Relaxed structures: Sr2Au4InSn3

In Sr2Au4InSn3, one Au atom in 12 (site 2 of 3) was replaced by Ga or Pt. All runs used one cell of 30 atoms, in which the atoms and the lattice relaxed.

Sr2Au4InSn3 (C222), relaxed in r2SCAN:
{"group": "C222", "cell": {"a": 6.587, "b": 6.596, "c": 11.474}, "sites": [["Au", "2a", 0, 0, 0], ["Au", "2b", 0, 0.5, 0], ["Au", "4k", 0.25, 0.25, 0.6365], ["In", "2c", 0, 0.5, 0.5], ["Sn", "2d", 0, 0, 0.5], ["Sn", "4k", 0.25, 0.25, 0.8705], ["Sr", "4k", 0.25, 0.25, 0.2406]]}

Sr2Au4InSn3 (C222), relaxed in PBEsol:
{"group": "C222", "cell": {"a": 6.519, "b": 6.526, "c": 11.44}, "sites": [["Au", "2a", 0, 0, 0], ["Au", "2b", 0, 0.5, 0], ["Au", "4k", 0.25, 0.25, 0.6372], ["In", "2c", 0, 0.5, 0.5], ["Sn", "2d", 0, 0, 0.5], ["Sn", "4k", 0.25, 0.25, 0.87], ["Sr", "4k", 0.25, 0.25, 0.2409]]}

Sr2Au4InSn3 (C222), relaxed in HSE06:
{"group": "C222", "cell": {"a": 6.562, "b": 6.566, "c": 11.596}, "sites": [["Au", "2a", 0, 0, 0], ["Au", "2b", 0, 0.5, 0], ["Au", "4k", 0.25, 0.25, 0.6381], ["In", "2c", 0, 0.5, 0.5], ["Sn", "2d", 0, 0, 0.5], ["Sn", "4k", 0.25, 0.25, 0.8702], ["Sr", "4k", 0.25, 0.25, 0.2407]]}

Ga substituting for Au (site 2 of 3) in Sr2Au4InSn3 (C222), 1 in 12, relaxed in r2SCAN:
{"group": "C222", "cell": {"a": 6.562, "b": 19.717, "c": 11.549}, "sites": [["Au", "2a", 0, 0, 0], ["Au", "4g", 0, 0.1654, 0], ["Au", "4g", 0, 0.3346, 0], ["Au", "4k", 0.25, 0.25, 0.361], ["Au", "8l", 0.2489, 0.4167, 0.6354], ["Ga", "2b", 0, 0.5, 0], ["In", "2c", 0, 0.5, 0.5], ["In", "4h", 0, 0.1672, 0.5], ["Sn", "2d", 0, 0, 0.5], ["Sn", "4h", 0, 0.3325, 0.5], ["Sn", "4k", 0.25, 0.25, 0.1282], ["Sn", "8l", 0.2494, 0.0832, 0.8674], ["Sr", "4k", 0.25, 0.25, 0.76], ["Sr", "8l", 0.2485, 0.0837, 0.2431]]}

Ga substituting for Au (site 2 of 3) in Sr2Au4InSn3 (C222), 1 in 12, relaxed in PBEsol:
{"group": "C222", "cell": {"a": 6.502, "b": 19.52, "c": 11.501}, "sites": [["Au", "2a", 0, 0, 0], ["Au", "4g", 0, 0.1654, 0], ["Au", "4g", 0, 0.3349, 0], ["Au", "4k", 0.25, 0.25, 0.3603], ["Au", "8l", 0.2492, 0.4166, 0.6359], ["Ga", "2b", 0, 0.5, 0], ["In", "2c", 0, 0.5, 0.5], ["In", "4h", 0, 0.1673, 0.5], ["Sn", "2d", 0, 0, 0.5], ["Sn", "4h", 0, 0.3324, 0.5], ["Sn", "4k", 0.25, 0.25, 0.1284], ["Sn", "8l", 0.2487, 0.0833, 0.8668], ["Sr", "4k", 0.25, 0.25, 0.7599], ["Sr", "8l", 0.249, 0.0837, 0.2434]]}

Ga substituting for Au (site 2 of 3) in Sr2Au4InSn3 (C222), 1 in 12, relaxed in HSE06:
{"group": "C222", "cell": {"a": 6.541, "b": 19.618, "c": 11.665}, "sites": [["Au", "2a", 0, 0, 0], ["Au", "4g", 0, 0.165, 0], ["Au", "4g", 0, 0.3347, 0], ["Au", "4k", 0.25, 0.25, 0.3594], ["Au", "8l", 0.249, 0.4167, 0.6368], ["Ga", "2b", 0, 0.5, 0], ["In", "2c", 0, 0.5, 0.5], ["In", "4h", 0, 0.1673, 0.5], ["Sn", "2d", 0, 0, 0.5], ["Sn", "4h", 0, 0.3325, 0.5], ["Sn", "4k", 0.25, 0.25, 0.1285], ["Sn", "8l", 0.2497, 0.0833, 0.8666], ["Sr", "4k", 0.25, 0.25, 0.7596], ["Sr", "8l", 0.2484, 0.0837, 0.2433]]}

Pt substituting for Au (site 2 of 3) in Sr2Au4InSn3 (C222), 1 in 12, relaxed in r2SCAN:
{"group": "C222", "cell": {"a": 6.604, "b": 19.77, "c": 11.398}, "sites": [["Au", "2a", 0, 0, 0], ["Au", "4g", 0, 0.1629, 0], ["Au", "4g", 0, 0.3343, 0], ["Au", "4k", 0.25, 0.25, 0.3622], ["Au", "8l", 0.2493, 0.4167, 0.6368], ["In", "2c", 0, 0.5, 0.5], ["In", "4h", 0, 0.1668, 0.5], ["Pt", "2b", 0, 0.5, 0], ["Sn", "2d", 0, 0, 0.5], ["Sn", "4h", 0, 0.333, 0.5], ["Sn", "4k", 0.25, 0.25, 0.1262], ["Sn", "8l", 0.24, 0.4202, 0.8727], ["Sr", "4k", 0.25, 0.25, 0.7621], ["Sr", "8l", 0.2466, 0.0844, 0.2407]]}

Pt substituting for Au (site 2 of 3) in Sr2Au4InSn3 (C222), 1 in 12, relaxed in PBEsol:
{"group": "C222", "cell": {"a": 6.54, "b": 19.555, "c": 11.367}, "sites": [["Au", "2a", 0, 0, 0], ["Au", "4g", 0, 0.1624, 0], ["Au", "4g", 0, 0.3354, 0], ["Au", "4k", 0.25, 0.25, 0.3602], ["Au", "8l", 0.2495, 0.4165, 0.6369], ["In", "2c", 0, 0.5, 0.5], ["In", "4h", 0, 0.1672, 0.5], ["Pt", "2b", 0, 0.5, 0], ["Sn", "2d", 0, 0, 0.5], ["Sn", "4h", 0, 0.3327, 0.5], ["Sn", "4k", 0.25, 0.25, 0.1252], ["Sn", "8l", 0.2411, 0.4204, 0.8712], ["Sr", "4k", 0.25, 0.25, 0.7625], ["Sr", "8l", 0.247, 0.0846, 0.2413]]}

Pt substituting for Au (site 2 of 3) in Sr2Au4InSn3 (C222), 1 in 12, relaxed in HSE06:
{"group": "C222", "cell": {"a": 6.589, "b": 19.728, "c": 11.483}, "sites": [["Au", "2a", 0, 0, 0], ["Au", "4g", 0, 0.1629, 0], ["Au", "4g", 0, 0.3341, 0], ["Au", "4k", 0.25, 0.25, 0.3611], ["Au", "8l", 0.2491, 0.4168, 0.6385], ["In", "2c", 0, 0.5, 0.5], ["In", "4h", 0, 0.1666, 0.5], ["Pt", "2b", 0, 0.5, 0], ["Sn", "2d", 0, 0, 0.5], ["Sn", "4h", 0, 0.3331, 0.5], ["Sn", "4k", 0.25, 0.25, 0.1266], ["Sn", "8l", 0.2388, 0.4204, 0.873], ["Sr", "4k", 0.25, 0.25, 0.7619], ["Sr", "8l", 0.2464, 0.0845, 0.2406]]}
